Crystal record: MoZrTa2C4 (Pmm2)

MoZrTa2C4 was modelled from HfZrTa2C4 (Pmm2; itself made from TaC by substitution) by replacing Hf by Mo.

Method
PBEsol: plane-wave DFT (Quantum ESPRESSO), gave the structure
MACE-MPA-0: machine-learned potential, relaxed for itself

Computing times, on virtual CPUs of a shared server
Method | k-points | One run
PBEsol (Quantum ESPRESSO) | 12×8×6 | 2 min on 8 CPUs
r2SCAN+rVV10 (VASP) | 12×8×6 | not given
MACE-MPA-0 | n/a | under 1 s on 1 CPU
One run is the wall time to compute the 8-atom cell from scratch, at fixed geometry with those k-points, plus any analysis of its bands, orbitals and charges, which differs between methods.

A machine-learned potential finds that this structure, once disturbed, distorts and gains at least 6 meV per atom. The density of states is a broadened average over interpolated bands, and can be 20% or more from the value at the Fermi level itself. The formation energy's elemental references include diamond-cubic C.

Properties
Formation energy (eV/atom): PBEsol gives −0.565, MACE-MPA-0 gives −0.543
Volume per atom (Å³): PBEsol gives 11.11, MACE-MPA-0 gives 11.43
Bulk modulus (GPa): MACE-MPA-0 gives 351
Density of states at E_F (states/eV per atom): PBEsol gives 0.34

It has no band gap in PBEsol, and the states at the Fermi level are mainly Mo d and Ta d.

Stability
At 0 K, MACE-MPA-0 finds it unstable, with imaginary vibration in a supercell of 32 atoms (down to 25i cm⁻¹).

Structure
data_MoZrTa2C4
_symmetry_space_group_name_H-M 'Pmm2'
_symmetry_Int_Tables_number 25
_cell_length_a 3.155
_cell_length_b 4.455
_cell_length_c 6.323
_cell_angle_alpha 90
_cell_angle_beta 90
_cell_angle_gamma 90
loop_
_atom_site_label
_atom_site_fract_x
_atom_site_fract_y
_atom_site_fract_z
C1 0 0.5 0.4908
C2 0.5 0 0.249
C3 0 0.5 0.0079
C4 0.5 0 0.7537
Zr1 0.5 0.5 0.7459
Mo1 0 0 0.498
Ta1 0 0 0.0025
Ta2 0.5 0.5 0.2522